Relaxed structures: Ti5Sn3

The amount of As in Ti5Sn3 was varied, by putting it in place of one Sn atom in cells of 32 and 16 atoms. In each cell the atoms and the lattice relaxed.

As substituting for Sn in Ti5Sn3 (P63/mcm), 8.33% As, relaxed in r2SCAN:
{"group": "Amm2", "cell": {"a": 10.819, "b": 13.777, "c": 8.04}, "sites": [["As", "2a", 0, 0, 0.6115], ["Sn", "2b", 0.5, 0, 0.6125], ["Sn", "4c", 0.2551, 0, 0.3877], ["Sn", "4d", 0, 0.1947, 0.1911], ["Sn", "4e", 0.5, 0.1963, 0.199], ["Sn", "8f", 0.2476, 0.1973, 0.8051], ["Ti", "2a", 0, 0, 0.2668], ["Ti", "2b", 0.5, 0, 0.2445], ["Ti", "4c", 0.2362, 0, 0.7453], ["Ti", "4d", 0, 0.116, 0.8689], ["Ti", "4e", 0.5, 0.1211, 0.8827], ["Ti", "8f", 0.122, 0.1598, 0.5028], ["Ti", "8f", 0.2508, 0.1197, 0.1186], ["Ti", "8f", 0.3741, 0.1675, 0.5025]]}

As substituting for Sn in Ti5Sn3 (P63/mcm), 8.33% As, relaxed in PBEsol:
{"group": "Amm2", "cell": {"a": 10.719, "b": 13.665, "c": 7.983}, "sites": [["As", "2b", 0.5, 0, 0.6104], ["Sn", "2a", 0, 0, 0.6129], ["Sn", "4c", 0.2451, 0, 0.3881], ["Sn", "4d", 0, 0.1965, 0.1994], ["Sn", "4e", 0.5, 0.1946, 0.1908], ["Sn", "8f", 0.2524, 0.1975, 0.8049], ["Ti", "2a", 0, 0, 0.2453], ["Ti", "2b", 0.5, 0, 0.2669], ["Ti", "4c", 0.2647, 0, 0.7451], ["Ti", "4d", 0, 0.1208, 0.8835], ["Ti", "4e", 0.5, 0.1151, 0.8685], ["Ti", "8f", 0.1259, 0.1675, 0.5025], ["Ti", "8f", 0.2488, 0.1192, 0.1182], ["Ti", "8f", 0.3781, 0.1598, 0.5027]]}

As substituting for Sn in Ti5Sn3 (P63/mcm), 8.33% As, relaxed in HSE06:
{"group": "Amm2", "cell": {"a": 10.76, "b": 13.737, "c": 7.988}, "sites": [["As", "2a", 0, 0, 0.6103], ["Sn", "2b", 0.5, 0, 0.6111], ["Sn", "4c", 0.255, 0, 0.3888], ["Sn", "4d", 0, 0.1952, 0.1917], ["Sn", "4e", 0.5, 0.1963, 0.1987], ["Sn", "8f", 0.2476, 0.1976, 0.805], ["Ti", "2a", 0, 0, 0.2636], ["Ti", "2b", 0.5, 0, 0.2425], ["Ti", "4c", 0.2377, 0, 0.7474], ["Ti", "4d", 0, 0.1159, 0.8694], ["Ti", "4e", 0.5, 0.1211, 0.8819], ["Ti", "8f", 0.122, 0.1596, 0.503], ["Ti", "8f", 0.2507, 0.1195, 0.1187], ["Ti", "8f", 0.3742, 0.1674, 0.5025]]}

As substituting for Sn in Ti5Sn3 (P63/mcm), 8.33% As, relaxed in HISS:
{"group": "Amm2", "cell": {"a": 10.722, "b": 13.69, "c": 7.946}, "sites": [["As", "2a", 0, 0, 0.61], ["Sn", "2b", 0.5, 0, 0.6096], ["Sn", "4c", 0.2553, 0, 0.3892], ["Sn", "4d", 0, 0.1959, 0.1924], ["Sn", "4e", 0.5, 0.1966, 0.1987], ["Sn", "8f", 0.2474, 0.1979, 0.8049], ["Ti", "2a", 0, 0, 0.2604], ["Ti", "2b", 0.5, 0, 0.2403], ["Ti", "4c", 0.2393, 0, 0.7492], ["Ti", "4d", 0, 0.1155, 0.8706], ["Ti", "4e", 0.5, 0.1204, 0.882], ["Ti", "8f", 0.122, 0.1593, 0.5032], ["Ti", "8f", 0.2507, 0.1193, 0.1183], ["Ti", "8f", 0.3741, 0.1674, 0.5025]]}

As substituting for Sn in Ti5Sn3 (P63/mcm), 16.7% As, relaxed in r2SCAN:
16
Lattice="0 0 5.3873 8.0207 0 0 -4.0103 6.833 0" pbc="T T T"
Ti 4.052 2.195 0.025
Ti 0.042 4.638 0.025
Ti 2.162 0 1.347
As 4.941 0 1.347
Ti 6.983 1.603 1.347
Sn 1.55 2.656 1.347
Sn 5.561 4.177 1.347
Ti 2.973 5.23 1.347
Ti 4.052 2.195 2.668
Ti 0.042 4.638 2.668
Sn 3.088 0 4.04
Ti 5.95 0 4.04
Ti 0.915 1.605 4.04
Sn -1.561 2.731 4.04
Sn 2.449 4.102 4.04
Ti 4.926 5.228 4.04

As substituting for Sn in Ti5Sn3 (P63/mcm), 16.7% As, relaxed in PBEsol:
16
Lattice="0 0 5.3366 7.9608 0 0 -3.9804 6.7789 0" pbc="T T T"
Ti 4.022 2.178 0.027
Ti 0.042 4.601 0.027
Ti 2.147 0 1.334
As 4.898 0 1.334
Ti 6.932 1.58 1.334
Sn 1.539 2.635 1.334
Sn 5.519 4.143 1.334
Ti 2.951 5.199 1.334
Ti 4.022 2.178 2.642
Ti 0.042 4.601 2.642
Sn 3.071 0 4.002
Ti 5.904 0 4.002
Ti 0.907 1.583 4.002
Sn -1.55 2.711 4.002
Sn 2.431 4.068 4.002
Ti 4.888 5.196 4.002

As substituting for Sn in Ti5Sn3 (P63/mcm), 16.7% As, relaxed in HSE06:
16
Lattice="0 0 5.3573 7.9645 0 0 -3.9822 6.8174 0" pbc="T T T"
Ti 4.026 2.187 0.024
Ti 0.043 4.63 0.024
Ti 2.118 0 1.339
As 4.887 0 1.339
Ti 6.933 1.591 1.339
Sn 1.542 2.658 1.339
Sn 5.524 4.16 1.339
Ti 2.951 5.227 1.339
Ti 4.026 2.187 2.655
Ti 0.043 4.63 2.655
Sn 3.075 0 4.018
Ti 5.926 0 4.018
Ti 0.912 1.602 4.018
Sn -1.549 2.728 4.018
Sn 2.434 4.09 4.018
Ti 4.894 5.216 4.018

As substituting for Sn in Ti5Sn3 (P63/mcm), 16.7% As, relaxed in HISS:
16
Lattice="0 0 5.3384 7.9143 0 0 -3.9571 6.7999 0" pbc="T T T"
Ti 4.001 2.179 0.023
Ti 0.044 4.62 0.023
Ti 2.065 0 1.335
As 4.844 0 1.335
Ti 6.896 1.578 1.335
Sn 1.537 2.661 1.335
Sn 5.494 4.139 1.335
Ti 2.939 5.222 1.335
Ti 4.001 2.179 2.646
Ti 0.044 4.62 2.646
Sn 3.059 0 4.004
Ti 5.903 0 4.004
Ti 0.91 1.601 4.004
Sn -1.538 2.722 4.004
Sn 2.419 4.078 4.004
Ti 4.867 5.199 4.004
